Relaxed structures: InGaAl2P4

In InGaAl2P4, a fraction x of the In atoms was replaced by Sc. Every composition used one cell of 24 atoms with 3 of these sites, and the atoms and the lattice relaxed.

InGaAl2P4 (P1), relaxed in LDA (Quantum ESPRESSO):
24
Lattice="-0.0096 6.4073 3.8875 6.7424 0.0003 3.8904 6.7269 6.4068 -3.8831" pbc="T T T"
Ga 5.572 6.404 -1.939
P 7.833 7.084 -1.938
Al 4.5 3.204 0.004
P 2.353 4.073 -0.001
Al 8.999 6.411 0.005
P 4.492 7.237 0.004
P 11.232 7.237 0.008
P 9.081 10.48 0.002
In 1.108 3.185 1.942
In 7.848 3.185 1.946
P 5.51 4.048 1.947
Ga 5.574 6.404 1.948
P 7.835 7.084 1.949
In 7.837 9.592 1.946
P 5.499 10.455 1.947
P 12.239 10.455 1.951
Al 4.502 3.205 3.891
Al 2.261 6.411 3.889
Al 9.001 6.411 3.892
P 4.494 7.238 3.891
Al 11.231 9.612 3.894
P 9.083 10.48 3.889
Ga 5.576 6.404 5.835
P 7.837 7.084 5.836

ScGaAl2P4 (P1), relaxed in LDA (Quantum ESPRESSO):
24
Lattice="-0.0312 6.3632 3.8684 6.8627 -0.0223 3.8708 6.8264 6.34 -3.8645" pbc="T T T"
Ga 5.62 6.338 -1.931
P 7.915 7.015 -1.929
Al 4.594 3.159 0.001
P 2.439 4.02 0.001
Al 9.113 6.333 0.004
P 11.373 7.13 0.006
P 4.512 7.152 0.003
P 9.267 10.361 0.005
Sc 1.136 3.214 1.936
Sc 7.997 3.192 1.939
P 5.623 3.992 1.935
Ga 5.621 6.338 1.937
P 7.917 7.015 1.939
Sc 7.964 9.555 1.939
P 12.451 10.332 1.938
P 5.59 10.355 1.935
Al 4.596 3.159 3.869
Al 9.115 6.334 3.872
Al 2.254 6.356 3.869
P 4.513 7.153 3.871
Al 11.424 9.499 3.873
P 9.269 10.361 3.873
Ga 5.623 6.338 5.805
P 7.919 7.015 5.806
